Crystal record: CsAgGeF6 (P312)

CsAgGeF6 was modelled from CsLiGeF6 (P312) by replacing Li by Ag.

Method
Structure relaxed by PBEsol in the program VASP. Also run on that structure: MN15-L (VASP). Relaxed separately: the hybrid HSE06 (VASP) and the machine-learned potential PET-MAD-S 1.6.

Computing times, on virtual CPUs of a shared Intel Xeon server
Method | k-points | One run
PBEsol (VASP) | 5×5×4 | 3.1 min on 1 CPU
MN15-L (VASP) | 5×5×4 | 34 min on 2 CPUs
r2SCAN (VASP) | 5×5×4 | 4.2 min on 2 CPUs
PBE0 (VASP) | 3×3×3 | 2 min on 16 CPUs
HSE06 (VASP) | 3×3×3 | 2 min on 16 CPUs
PET-MAD-S 1.6 | n/a | under 1 s on 1 CPU
One run is the wall time to compute the 9-atom cell from scratch, at fixed geometry with those k-points, plus any analysis of its bands, orbitals and charges, which differs between methods. Semilocal runs correct the energies, forces and stresses of PBE0 (VASP) and HSE06 (VASP) for a coarse k-mesh, and a single run's time leaves them out.

The cell's proportions changed by 22% as it relaxed. MN15-L is a nonseparable meta-GGA of the Minnesota family, fitted mostly to molecules. MN15-L typically makes a semiconductor's gap 0.5 eV too narrow. The HSE06 k-mesh is coarse, which can put its gap about 0.05 eV off.

Structure
The crystal is trigonal, P312 (No. 149), with a = 5.877 Å, c = 5.932 Å. Its sites are Ag 1d (1/3, 2/3, 1/2); F 6l (0.6589, 0.0760, 0.323); Ge 1f (2/3, 1/3, 1/2); Cs 1a (0, 0, 0). Cs has 6 F at 2.96 Å; Ag has 6 F at 2.44 Å; Ge has 6 F at 1.82 Å.

Properties
Band gap (eV): PBEsol gives 2.85, HSE06 gives 5.12, MN15-L gives 2.25
Formation energy (eV/atom): PBEsol gives −2.305, HSE06 gives −2.450, PET-MAD-S 1.6 gives −2.533
Volume per atom (Å³): PBEsol gives 19.71, HSE06 gives 20.53, PET-MAD-S 1.6 gives 19.97
Bulk modulus (GPa): PBEsol gives 25, PET-MAD-S 1.6 gives 27
Harmonic-mean electron mass (m_e): PBEsol gives 0.631, HSE06 gives 0.624, MN15-L gives 0.694
Long-wavelength refractive index: PBEsol gives 1.45
Shear modulus (GPa): PBEsol gives 6, PET-MAD-S 1.6 gives 5
Debye temperature from elasticity (K): PBEsol gives 158, PET-MAD-S 1.6 gives 144
Highest TO phonon at Γ (cm⁻¹): PBEsol gives 572, PET-MAD-S 1.6 gives 600

In PBEsol the gap is direct; the valence edge is mainly Ag d.

Stability
At 0 K, PBEsol finds a vibration that is very soft or unstable, though PBEsol in the program Quantum ESPRESSO finds no imaginary vibration at the zone centre.